Relaxed structures: Hf2ZnIn

In Hf2ZnIn, every In atom was replaced by Ga or Cd. Each began in the structure of Hf2ZnIn, and the atoms and the lattice relaxed within its symmetry.

Hf2ZnIn (P4/mmm), relaxed in r2SCAN (our DFT code):
{"group": "P4/mmm", "cell": {"a": 3.047, "c": 8.402}, "sites": [["Hf", "2g", 0, 0, 0.2266], ["In", "1d", 0.5, 0.5, 0.5], ["Zn", "1c", 0.5, 0.5, 0]]}

Hf2ZnIn (P4/mmm), relaxed in PBEsol (our DFT code):
{"group": "P4/mmm", "cell": {"a": 3.011, "c": 8.394}, "sites": [["Hf", "2g", 0, 0, 0.2255], ["In", "1d", 0.5, 0.5, 0.5], ["Zn", "1c", 0.5, 0.5, 0]]}

Hf2ZnIn (P4/mmm), relaxed in optB88-vdW (SIESTA):
{"group": "P4/mmm", "cell": {"a": 3.037, "c": 8.539}, "sites": [["Hf", "2g", 0, 0, 0.2248], ["In", "1d", 0.5, 0.5, 0.5], ["Zn", "1c", 0.5, 0.5, 0]]}

Hf2ZnGa (P4/mmm), relaxed in PBEsol (our DFT code) (doubtful: two programs disagree under PBEsol):
{"group": "P4/mmm", "cell": {"a": 2.983, "c": 7.848}, "sites": [["Ga", "1d", 0.5, 0.5, 0.5], ["Hf", "2g", 0, 0, 0.2494], ["Zn", "1c", 0.5, 0.5, 0]]}

Hf2ZnGa (P4/mmm), relaxed in optB88-vdW (SIESTA):
{"group": "P4/mmm", "cell": {"a": 3.007, "c": 7.997}, "sites": [["Ga", "1d", 0.5, 0.5, 0.5], ["Hf", "2g", 0, 0, 0.2482], ["Zn", "1c", 0.5, 0.5, 0]]}

Hf2ZnCd (P4/mmm), relaxed in PBEsol (our DFT code):
{"group": "P4/mmm", "cell": {"a": 3.048, "c": 8.069}, "sites": [["Cd", "1d", 0.5, 0.5, 0.5], ["Hf", "2g", 0, 0, 0.2299], ["Zn", "1c", 0.5, 0.5, 0]]}

Hf2ZnCd (P4/mmm), relaxed in optB88-vdW (SIESTA):
{"group": "P4/mmm", "cell": {"a": 3.041, "c": 8.342}, "sites": [["Cd", "1d", 0.5, 0.5, 0.5], ["Hf", "2g", 0, 0, 0.2294], ["Zn", "1c", 0.5, 0.5, 0]]}

Hf2ZnCd (P4/mmm), held on the lattice of Hf2ZnIn, relaxed in r2SCAN (our DFT code):
{"group": "P4/mmm", "cell": {"a": 3.048, "c": 8.399}, "sites": [["Cd", "1d", 0.5, 0.5, 0.5], ["Hf", "2g", 0, 0, 0.2289], ["Zn", "1c", 0.5, 0.5, 0]]}

Hf2ZnCd (P4/mmm), held on the lattice of Hf2ZnIn, relaxed in PBEsol (our DFT code):
{"group": "P4/mmm", "cell": {"a": 3.011, "c": 8.394}, "sites": [["Cd", "1d", 0.5, 0.5, 0.5], ["Hf", "2g", 0, 0, 0.2293], ["Zn", "1c", 0.5, 0.5, 0]]}

Hf2ZnCd (P4/mmm), held on the lattice of Hf2ZnIn, relaxed in optB88-vdW (SIESTA):
{"group": "P4/mmm", "cell": {"a": 3.037, "c": 8.539}, "sites": [["Cd", "1d", 0.5, 0.5, 0.5], ["Hf", "2g", 0, 0, 0.2291], ["Zn", "1c", 0.5, 0.5, 0]]}
